Relaxed structures: MnPtSb

One point defect at a time was put into MnPtSb: Mn vacancy; Sb-on-Pt antisite. The perfect cell has 24 atoms. Its lattice was held, and the atoms relaxed.

A neutral Mn vacancy in MnPtSb (F-43m), 24-atom cell, spin-polarized, relaxed in PBEsol (VASP):
{"group": "F-43m", "cell": {"a": 12.281}, "sites": [["Mn", "4c", 0.25, 0.25, 0.25], ["Mn", "24f", 0, 0, 0.2509], ["Pt", "16e", 0.1215, 0.1215, 0.8785], ["Pt", "16e", 0.1261, 0.1261, 0.3739], ["Sb", "4a", 0, 0, 0], ["Sb", "4b", 0, 0, 0.5], ["Sb", "24g", 0.0049, 0.25, 0.75]]}

A neutral Sb-on-Pt antisite in MnPtSb (F-43m), 24-atom cell, spin-polarized, relaxed in PBEsol (VASP):
{"group": "F-43m", "cell": {"a": 12.281}, "sites": [["Mn", "16e", 0.1231, 0.1231, 0.3769], ["Mn", "16e", 0.131, 0.131, 0.869], ["Pt", "4b", 0, 0, 0.5], ["Pt", "24g", 0.0036, 0.25, 0.75], ["Sb", "4a", 0, 0, 0], ["Sb", "16e", 0.1238, 0.1238, 0.6238], ["Sb", "16e", 0.1369, 0.1369, 0.1369]]}
